Relaxed structures: IrRu7

In IrRu7, every Ir atom was replaced by Ni or Rh. Each began in the structure of IrRu7, and the atoms and the lattice relaxed within its symmetry.

IrRu7 (Fm-3m), relaxed in MS0 (VASP):
{"group": "Fm-3m", "cell": {"a": 7.552}, "sites": [["Ir", "4b", 0, 0, 0.5], ["Ru", "4a", 0, 0, 0], ["Ru", "24d", 0, 0.25, 0.25]]}

NiRu7 (Fm-3m), relaxed in MS0 (VASP):
{"group": "Fm-3m", "cell": {"a": 7.483}, "sites": [["Ni", "4b", 0, 0, 0.5], ["Ru", "4a", 0, 0, 0], ["Ru", "24d", 0, 0.25, 0.25]]}

RhRu7 (Fm-3m), relaxed in MS0 (VASP):
{"group": "Fm-3m", "cell": {"a": 7.547}, "sites": [["Rh", "4b", 0, 0, 0.5], ["Ru", "4a", 0, 0, 0], ["Ru", "24d", 0, 0.25, 0.25]]}
